Relaxed structures: MgRu2Al3

Films of MgRu2Al3 were cut with (110) or (101) faces. Each has the bulk's composition, and bare surfaces. Indices refer to the conventional cell of the ordered crystal (P4/mmm). The in-plane lattice was held at the bulk's, and all atoms relaxed.

MgRu2Al3 (P4/mmm), relaxed in r2SCAN+D3(BJ)-ATM+SOC:
{"group": "P4/mmm", "cell": {"a": 3.068, "c": 9.283}, "sites": [["Al", "1d", 0.5, 0.5, 0.5], ["Al", "2h", 0.5, 0.5, 0.204], ["Mg", "1a", 0, 0, 0], ["Ru", "2g", 0, 0, 0.3376]]}

The (110) surface of MgRu2Al3 (P4/mmm), 8.7 Å film, relaxed in r2SCAN:
24
Lattice="9.3472 0 0 0 4.3473 0 0 0 19.5048" pbc="T T F"
Mg 0 2.174 6.17
Al 1.977 0 6.469
Al 7.37 0 6.469
Ru 3.226 2.174 6.536
Ru 6.121 2.174 6.536
Al 4.674 0 6.646
Mg 0 0 8.637
Al 1.863 2.174 8.586
Al 7.484 2.174 8.586
Ru 3.12 0 8.723
Ru 6.227 0 8.723
Al 4.674 2.174 8.687
Al 4.674 0 10.818
Ru 3.12 2.174 10.782
Ru 6.227 2.174 10.782
Al 1.863 0 10.918
Al 7.484 0 10.918
Mg 0 2.174 10.868
Al 4.674 2.174 12.859
Ru 3.226 0 12.969
Ru 6.121 0 12.969
Al 1.977 2.174 13.036
Al 7.37 2.174 13.036
Mg 0 0 13.335

The (110) surface of MgRu2Al3 (P4/mmm), 8.7 Å film, relaxed in PBEsol:
24
Lattice="9.3483 0 0 0 4.3384 0 0 0 19.5048" pbc="T T F"
Mg 0 2.169 6.139
Al 1.987 0 6.456
Al 7.361 0 6.456
Al 4.674 0 6.639
Ru 3.246 2.169 6.557
Ru 6.102 2.169 6.557
Mg 0 0 8.626
Al 1.858 2.169 8.589
Al 7.49 2.169 8.589
Ru 3.116 0 8.726
Ru 6.232 0 8.726
Al 4.674 2.169 8.707
Al 4.674 0 10.798
Ru 3.116 2.169 10.779
Ru 6.232 2.169 10.779
Al 1.858 0 10.916
Al 7.49 0 10.916
Mg 0 2.169 10.879
Ru 3.246 0 12.948
Ru 6.102 0 12.948
Al 4.674 2.169 12.866
Al 1.987 2.169 13.049
Al 7.361 2.169 13.049
Mg 0 0 13.366

The (110) surface of MgRu2Al3 (P4/mmm), 8.7 Å film, relaxed in r2SCAN+D3(BJ)-ATM+SOC:
24
Lattice="9.2803 0 0 0 4.3387 0 0 0 19.5048" pbc="T T F"
Mg 0 2.169 6.16
Al 1.949 0 6.47
Al 7.332 0 6.47
Ru 3.196 2.169 6.539
Ru 6.084 2.169 6.539
Al 4.64 0 6.653
Mg 0 0 8.641
Al 1.832 2.169 8.586
Al 7.448 2.169 8.586
Ru 3.088 0 8.725
Ru 6.193 0 8.725
Al 4.64 2.169 8.691
Al 4.64 0 10.814
Ru 3.088 2.169 10.78
Ru 6.193 2.169 10.78
Al 1.832 0 10.919
Al 7.448 0 10.919
Mg 0 2.169 10.864
Al 4.64 2.169 12.852
Ru 3.196 0 12.966
Ru 6.084 0 12.966
Al 1.949 2.169 13.035
Al 7.332 2.169 13.035
Mg 0 0 13.344

The (101) surface of MgRu2Al3 (P4/mmm), 11.7 Å film, relaxed in r2SCAN:
24
Lattice="9.8397 0 0 0 3.074 0 0 0 23.7196" pbc="T T F"
Ru 5.748 0 6.624
Mg 8.457 0 6.63
Al 1.089 1.537 6.848
Al 4.016 1.537 7.658
Al 6.625 1.537 8.293
Ru 2.132 0 8.469
Ru 5.016 0 9.523
Al 0.349 1.537 9.467
Mg 7.897 0 10.324
Al 3.057 1.537 10.448
Ru 1.094 0 11.321
Al 5.676 1.537 11.365
Ru 3.975 0 12.398
Al 9.233 1.537 12.355
Al 2.013 1.537 13.271
Mg 7.012 0 13.396
Ru 0.053 0 14.197
Al 4.72 1.537 14.252
Ru 2.937 0 15.25
Al 8.284 1.537 15.427
Al 1.053 1.537 16.061
Al 3.98 1.537 16.871
Mg 6.452 0 17.09
Ru 9.161 0 17.095

The (101) surface of MgRu2Al3 (P4/mmm), 11.7 Å film, relaxed in PBEsol:
24
Lattice="9.8388 0 0 0 3.0677 0 0 0 23.7196" pbc="T T F"
Mg 8.433 0 6.558
Ru 5.747 0 6.65
Al 1.075 1.534 6.862
Al 3.997 1.534 7.654
Al 6.646 1.534 8.312
Ru 2.124 0 8.488
Ru 5.006 0 9.517
Al 0.334 1.534 9.477
Mg 7.898 0 10.334
Al 3.051 1.534 10.45
Ru 1.096 0 11.33
Al 5.673 1.534 11.356
Ru 3.973 0 12.389
Al 9.234 1.534 12.363
Al 2.018 1.534 13.269
Mg 7.009 0 13.386
Ru 0.063 0 14.202
Al 4.735 1.534 14.242
Ru 2.945 0 15.231
Al 8.261 1.534 15.407
Al 1.071 1.534 16.066
Al 3.994 1.534 16.858
Ru 9.16 0 17.069
Mg 6.475 0 17.162

The (101) surface of MgRu2Al3 (P4/mmm), 11.7 Å film, relaxed in r2SCAN+D3(BJ)-ATM+SOC:
24
Lattice="9.7742 0 0 0 3.068 0 0 0 23.7196" pbc="T T F"
Ru 5.741 0 6.639
Mg 8.446 0 6.679
Al 1.123 1.534 6.842
Al 4.01 1.534 7.669
Al 6.615 1.534 8.313
Ru 2.13 0 8.48
Ru 4.998 0 9.531
Al 0.333 1.534 9.45
Mg 7.855 0 10.335
Al 3.04 1.534 10.46
Ru 1.076 0 11.312
Al 5.655 1.534 11.369
Ru 3.96 0 12.407
Al 9.155 1.534 12.35
Al 1.995 1.534 13.26
Mg 6.955 0 13.385
Ru 0.038 0 14.189
Al 4.702 1.534 14.269
Ru 2.905 0 15.24
Al 8.195 1.534 15.407
Al 1.026 1.534 16.051
Al 3.913 1.534 16.878
Mg 6.364 0 17.041
Ru 9.069 0 17.081
